Computed properties of K4HgCS (R3m)

K4HgCS was derived from K4HgCSe (R3m; itself made from K4ZnP2 by substitution) by replacing Se by S.

Method
PBEsol: plane-wave DFT (Quantum ESPRESSO), gave the structure
HSE06@PBE: hybrid DFT (GPAW), at the PBEsol geometry
PET-OMat-S: machine-learned potential, relaxed for itself

Computing times, on virtual CPUs of a shared server
Method | k-points | One run
PBEsol (Quantum ESPRESSO) | 6×6×6 | 2.5 min on 4 CPUs
HSE06@PBE (GPAW) | 3×3×3 | not given
PET-OMat-S | n/a | under 1 s on 1 CPU
One run is the wall time to compute the 7-atom cell from scratch, at fixed geometry with those k-points, plus any analysis of its bands, orbitals and charges, which differs between methods.

Spin-orbit coupling is left out of the properties listed below, though the crystal holds Hg. The formation energy's elemental references include diamond-cubic C and the S8 molecule.

Structure
The crystal is trigonal (R3m). Its primitive cell in JSON:
{"lattice_angstrom": [[-5.37, 0.0, 0.0], [2.685, -4.6505, 0.0], [2.685, 1.5502, 8.3408]], "species": ["C", "K", "K", "K", "K", "S", "Hg"], "fractional": [[0.823, 0.9115, 0.7345], [0.4356, 0.2178, 0.6534], [0.6022, 0.8011, 0.4032], [0.771, 0.3855, 0.1565], [0.2005, 0.6003, 0.8008], [0.1857, 0.0929, 0.2786], [0.982, 0.991, 0.973]]}

Properties
Property | PBEsol | HSE06@PBE | PET-OMat-S
Band gap (eV) | 0.25 | 0.82 | n/a
Formation energy (eV/atom) | 0.027 | n/a | 0.026
Volume per atom (Å³) | 29.76 | n/a | 32.22
Bulk modulus (GPa) | n/a | n/a | 17

Stability
At 0 K, PET-OMat-S finds no imaginary vibration in a supercell of 28 atoms. In PBEsol it is unstable against its elements.